Relaxed structures: Ru2GaAl

Films of Ru2GaAl with (110) faces were cut to different thicknesses. Each has the bulk's composition, and bare surfaces. The in-plane lattice was held at the bulk's, and all atoms relaxed.

The (110) surface of Ru2GaAl (P4/mmm), 4.2 Å film, relaxed in PBEsol (VASP):
8
Lattice="5.9608 0 0 0 4.2206 0 0 0 15.1103" pbc="T T F"
Ga 0 2.11 6.204
Al 2.98 2.11 6.299
Ru 1.477 0 6.743
Ru 4.483 0 6.743
Ru 1.477 2.11 8.368
Ru 4.483 2.11 8.368
Al 2.98 0 8.811
Ga 0 0 8.907

The (110) surface of Ru2GaAl (P4/mmm), 6.3 Å film, relaxed in PBEsol (VASP):
12
Lattice="5.9608 0 0 0 4.2206 0 0 0 17.2206" pbc="T T F"
Ga 0 2.11 6.407
Al 2.98 2.11 6.54
Ru 1.485 0 6.561
Ru 4.476 0 6.561
Ga 0 0 8.61
Al 2.98 0 8.61
Ru 1.472 2.11 8.61
Ru 4.489 2.11 8.61
Ru 1.485 0 10.659
Ru 4.476 0 10.659
Al 2.98 2.11 10.68
Ga 0 2.11 10.814

The (110) surface of Ru2GaAl (P4/mmm), 8.4 Å film, relaxed in PBEsol (VASP):
16
Lattice="5.9608 0 0 0 4.2206 0 0 0 19.331" pbc="T T F"
Ga 0 2.11 6.395
Al 2.98 2.11 6.521
Ru 1.498 0 6.56
Ru 4.463 0 6.56
Ga 0 0 8.614
Al 2.98 0 8.641
Ru 1.478 2.11 8.619
Ru 4.482 2.11 8.619
Ru 1.478 0 10.712
Ru 4.482 0 10.712
Ga 0 2.11 10.717
Al 2.98 2.11 10.69
Al 2.98 0 12.81
Ru 1.498 2.11 12.771
Ru 4.463 2.11 12.771
Ga 0 0 12.936
